Relaxed structures: InGaAl3As5

In InGaAl3As5, one In atom in 4 was replaced by Zn or Sn. All runs used one cell of 40 atoms, in which the atoms and the lattice relaxed.

Zn substituting for In in InGaAl3As5 (R3m), 1 in 4, spin-polarized, relaxed in PBE:
{"group": "R3m", "cell": {"a": 8.175, "c": 50.444}, "sites": [["Al", "3a", 0, 0, 0.2996], ["Al", "3a", 0, 0, 0.5023], ["Al", "3a", 0, 0, 0.9002], ["Al", "9b", 0.0008, 0.5004, 0.9007], ["Al", "9b", 0.1669, 0.3338, 0.6323], ["Al", "9b", 0.1693, 0.3385, 0.8351], ["As", "3a", 0, 0, 0.1509], ["As", "3a", 0, 0, 0.349], ["As", "3a", 0, 0, 0.5516], ["As", "3a", 0, 0, 0.7465], ["As", "3a", 0, 0, 0.9495], ["As", "9b", 0.0007, 0.5003, 0.9499], ["As", "9b", 0.0211, 0.5106, 0.7474], ["As", "9b", 0.1669, 0.3337, 0.4866], ["As", "9b", 0.167, 0.3339, 0.8844], ["As", "9b", 0.1671, 0.3343, 0.6815], ["Ga", "3a", 0, 0, 0.6975], ["Ga", "9b", 0.001, 0.5005, 0.6986], ["In", "9b", 0.0062, 0.5031, 0.1005], ["Zn", "3a", 0, 0, 0.1021]]}

Sn substituting for In in InGaAl3As5 (R3m), 1 in 4, relaxed in PBE:
{"group": "R3m", "cell": {"a": 8.248, "c": 50.65}, "sites": [["Al", "3a", 0, 0, 0.2012], ["Al", "3a", 0, 0, 0.599], ["Al", "3a", 0, 0, 0.9972], ["Al", "9b", 0.0002, 0.5001, 0.5991], ["Al", "9b", 0.1667, 0.3334, 0.5344], ["Al", "9b", 0.1674, 0.3349, 0.3304], ["As", "3a", 0, 0, 0.152], ["As", "3a", 0, 0, 0.346], ["As", "3a", 0, 0, 0.55], ["As", "3a", 0, 0, 0.7538], ["As", "3a", 0, 0, 0.9483], ["As", "9b", 0.0001, 0.5, 0.9482], ["As", "9b", 0.0002, 0.5001, 0.5501], ["As", "9b", 0.0057, 0.5028, 0.7539], ["As", "9b", 0.1667, 0.3335, 0.6795], ["As", "9b", 0.1668, 0.3335, 0.4852], ["Ga", "3a", 0, 0, 0.8031], ["Ga", "9b", 0.1669, 0.3338, 0.1368], ["In", "9b", 0.004, 0.502, 0.3988], ["Sn", "3a", 0, 0, 0.4002]]}
